Relaxed structures: Sr4BiTe2Br

In Sr4BiTe2Br, one Br atom in 4 was replaced by S, Se or I. All runs used one cell of 32 atoms, in which the atoms and the lattice relaxed.

Sr4BiTe2Br (I4/mmm), relaxed in N12 (VASP):
{"group": "I4/mmm", "cell": {"a": 6.622, "c": 13.334}, "sites": [["Bi", "2a", 0, 0, 0], ["Br", "2b", 0, 0, 0.5], ["Sr", "4c", 0, 0.5, 0], ["Sr", "4e", 0, 0, 0.2441], ["Te", "4d", 0, 0.5, 0.25]]}

Sr4BiTe2Br (I4/mmm), relaxed in r2SCAN+D4 (our DFT code):
{"group": "I4/mmm", "cell": {"a": 6.65, "c": 13.428}, "sites": [["Bi", "2a", 0, 0, 0], ["Br", "2b", 0, 0, 0.5], ["Sr", "4c", 0, 0.5, 0], ["Sr", "4e", 0, 0, 0.2424], ["Te", "4d", 0, 0.5, 0.25]]}

S substituting for Br in Sr4BiTe2Br (I4/mmm), 1 in 4, relaxed in r2SCAN (our DFT code):
{"group": "I4/mmm", "cell": {"a": 9.423, "c": 26.707}, "sites": [["Bi", "4c", 0, 0.5, 0], ["Bi", "4e", 0, 0, 0.2515], ["Br", "2a", 0, 0, 0], ["Br", "4d", 0, 0.5, 0.25], ["S", "2b", 0, 0, 0.5], ["Sr", "4e", 0, 0, 0.1252], ["Sr", "4e", 0, 0, 0.38], ["Sr", "8f", 0.25, 0.25, 0.25], ["Sr", "8g", 0, 0.5, 0.1224], ["Sr", "8h", 0.2334, 0.2334, 0.5], ["Te", "16m", 0.2496, 0.2496, 0.1256]]}

S substituting for Br in Sr4BiTe2Br (I4/mmm), 1 in 4, relaxed in PBEsol (our DFT code):
{"group": "I4/mmm", "cell": {"a": 9.291, "c": 26.285}, "sites": [["Bi", "4c", 0, 0.5, 0], ["Bi", "4e", 0, 0, 0.2517], ["Br", "2a", 0, 0, 0], ["Br", "4d", 0, 0.5, 0.25], ["S", "2b", 0, 0, 0.5], ["Sr", "4e", 0, 0, 0.1244], ["Sr", "4e", 0, 0, 0.3808], ["Sr", "8f", 0.25, 0.25, 0.25], ["Sr", "8g", 0, 0.5, 0.1233], ["Sr", "8h", 0.2338, 0.2338, 0.5], ["Te", "16m", 0.2495, 0.2495, 0.1256]]}

S substituting for Br in Sr4BiTe2Br (I4/mmm), 1 in 4, relaxed in N12 (VASP):
{"group": "I4/mmm", "cell": {"a": 9.344, "c": 26.409}, "sites": [["Bi", "4c", 0, 0.5, 0], ["Bi", "4e", 0, 0, 0.2515], ["Br", "2a", 0, 0, 0], ["Br", "4d", 0, 0.5, 0.25], ["S", "2b", 0, 0, 0.5], ["Sr", "4e", 0, 0, 0.1237], ["Sr", "4e", 0, 0, 0.3811], ["Sr", "8f", 0.25, 0.25, 0.25], ["Sr", "8g", 0, 0.5, 0.1235], ["Sr", "8h", 0.2322, 0.2322, 0.5], ["Te", "16m", 0.2497, 0.2497, 0.1257]]}

S substituting for Br in Sr4BiTe2Br (I4/mmm), 1 in 4, relaxed in HSE06 (our DFT code):
{"group": "I4/mmm", "cell": {"a": 9.416, "c": 26.701}, "sites": [["Bi", "4c", 0, 0.5, 0], ["Bi", "4e", 0, 0, 0.2515], ["Br", "2a", 0, 0, 0], ["Br", "4d", 0, 0.5, 0.25], ["S", "2b", 0, 0, 0.5], ["Sr", "4e", 0, 0, 0.1251], ["Sr", "4e", 0, 0, 0.3801], ["Sr", "8f", 0.25, 0.25, 0.25], ["Sr", "8g", 0, 0.5, 0.1223], ["Sr", "8h", 0.2329, 0.2329, 0.5], ["Te", "16m", 0.2496, 0.2496, 0.1256]]}

Se substituting for Br in Sr4BiTe2Br (I4/mmm), 1 in 4, spin-polarized, relaxed in r2SCAN (our DFT code):
{"group": "I4/mmm", "cell": {"a": 9.436, "c": 26.79}, "sites": [["Bi", "4c", 0, 0.5, 0], ["Bi", "4e", 0, 0, 0.2515], ["Br", "2a", 0, 0, 0], ["Br", "4d", 0, 0.5, 0.25], ["Se", "2b", 0, 0, 0.5], ["Sr", "4e", 0, 0, 0.1266], ["Sr", "4e", 0, 0, 0.3783], ["Sr", "8f", 0.25, 0.25, 0.25], ["Sr", "8g", 0, 0.5, 0.1224], ["Sr", "8h", 0.2385, 0.2385, 0.5], ["Te", "16m", 0.2491, 0.2491, 0.1257]]}

Se substituting for Br in Sr4BiTe2Br (I4/mmm), 1 in 4, spin-polarized, relaxed in PBEsol (our DFT code):
{"group": "I4/mmm", "cell": {"a": 9.304, "c": 26.372}, "sites": [["Bi", "4c", 0, 0.5, 0], ["Bi", "4e", 0, 0, 0.2516], ["Br", "2a", 0, 0, 0], ["Br", "4d", 0, 0.5, 0.25], ["Se", "2b", 0, 0, 0.5], ["Sr", "4e", 0, 0, 0.1257], ["Sr", "4e", 0, 0, 0.3789], ["Sr", "8f", 0.25, 0.25, 0.25], ["Sr", "8g", 0, 0.5, 0.1233], ["Sr", "8h", 0.239, 0.239, 0.5], ["Te", "16m", 0.2492, 0.2492, 0.1257]]}

Se substituting for Br in Sr4BiTe2Br (I4/mmm), 1 in 4, spin-polarized, relaxed in N12 (VASP):
{"group": "I4/mmm", "cell": {"a": 9.358, "c": 26.495}, "sites": [["Bi", "4c", 0, 0.5, 0], ["Bi", "4e", 0, 0, 0.2516], ["Br", "2a", 0, 0, 0], ["Br", "4d", 0, 0.5, 0.25], ["Se", "2b", 0, 0, 0.5], ["Sr", "4e", 0, 0, 0.1254], ["Sr", "4e", 0, 0, 0.3795], ["Sr", "8f", 0.25, 0.25, 0.25], ["Sr", "8g", 0, 0.5, 0.1235], ["Sr", "8h", 0.2382, 0.2382, 0.5], ["Te", "16m", 0.2492, 0.2492, 0.1257]]}

I substituting for Br in Sr4BiTe2Br (I4/mmm), 1 in 4, relaxed in r2SCAN (our DFT code):
{"group": "I4/mmm", "cell": {"a": 9.462, "c": 27.091}, "sites": [["Bi", "4c", 0, 0.5, 0], ["Bi", "4e", 0, 0, 0.2498], ["Br", "2a", 0, 0, 0], ["Br", "4d", 0, 0.5, 0.25], ["I", "2b", 0, 0, 0.5], ["Sr", "4e", 0, 0, 0.1301], ["Sr", "4e", 0, 0, 0.3694], ["Sr", "8f", 0.25, 0.25, 0.25], ["Sr", "8g", 0, 0.5, 0.1205], ["Sr", "8h", 0.2448, 0.2448, 0], ["Te", "16m", 0.2496, 0.2496, 0.1251]]}

I substituting for Br in Sr4BiTe2Br (I4/mmm), 1 in 4, relaxed in PBEsol (our DFT code):
{"group": "I4/mmm", "cell": {"a": 9.332, "c": 26.628}, "sites": [["Bi", "4c", 0, 0.5, 0], ["Bi", "4e", 0, 0, 0.2496], ["Br", "2a", 0, 0, 0], ["Br", "4d", 0, 0.5, 0.25], ["I", "2b", 0, 0, 0.5], ["Sr", "4e", 0, 0, 0.1288], ["Sr", "4e", 0, 0, 0.3702], ["Sr", "8f", 0.25, 0.25, 0.25], ["Sr", "8g", 0, 0.5, 0.1216], ["Sr", "8h", 0.2449, 0.2449, 0], ["Te", "16m", 0.2497, 0.2497, 0.1251]]}

I substituting for Br in Sr4BiTe2Br (I4/mmm), 1 in 4, relaxed in N12 (VASP):
{"group": "I4/mmm", "cell": {"a": 9.387, "c": 26.777}, "sites": [["Bi", "4c", 0, 0.5, 0], ["Bi", "4e", 0, 0, 0.2498], ["Br", "2a", 0, 0, 0], ["Br", "4d", 0, 0.5, 0.25], ["I", "2b", 0, 0, 0.5], ["Sr", "4e", 0, 0, 0.129], ["Sr", "4e", 0, 0, 0.3704], ["Sr", "8f", 0.25, 0.25, 0.25], ["Sr", "8g", 0, 0.5, 0.1216], ["Sr", "8h", 0.2446, 0.2446, 0], ["Te", "16m", 0.2496, 0.2496, 0.1251]]}

I substituting for Br in Sr4BiTe2Br (I4/mmm), 1 in 4, relaxed in r2SCAN+D4 (our DFT code):
{"group": "I4/mmm", "cell": {"a": 9.427, "c": 26.959}, "sites": [["Bi", "4c", 0, 0.5, 0], ["Bi", "4e", 0, 0, 0.2497], ["Br", "2a", 0, 0, 0], ["Br", "4d", 0, 0.5, 0.25], ["I", "2b", 0, 0, 0.5], ["Sr", "4e", 0, 0, 0.1297], ["Sr", "4e", 0, 0, 0.3696], ["Sr", "8f", 0.25, 0.25, 0.25], ["Sr", "8g", 0, 0.5, 0.1209], ["Sr", "8h", 0.2449, 0.2449, 0], ["Te", "16m", 0.2496, 0.2496, 0.1251]]}

I substituting for Br in Sr4BiTe2Br (I4/mmm), 1 in 4, relaxed in HSE06 (our DFT code):
{"group": "I4/mmm", "cell": {"a": 9.449, "c": 27.116}, "sites": [["Bi", "4c", 0, 0.5, 0], ["Bi", "4e", 0, 0, 0.2499], ["Br", "2a", 0, 0, 0], ["Br", "4d", 0, 0.5, 0.25], ["I", "2b", 0, 0, 0.5], ["Sr", "4e", 0, 0, 0.1304], ["Sr", "4e", 0, 0, 0.3693], ["Sr", "8f", 0.25, 0.25, 0.25], ["Sr", "8g", 0, 0.5, 0.1203], ["Sr", "8h", 0.2449, 0.2449, 0], ["Te", "16m", 0.2496, 0.2496, 0.1251]]}
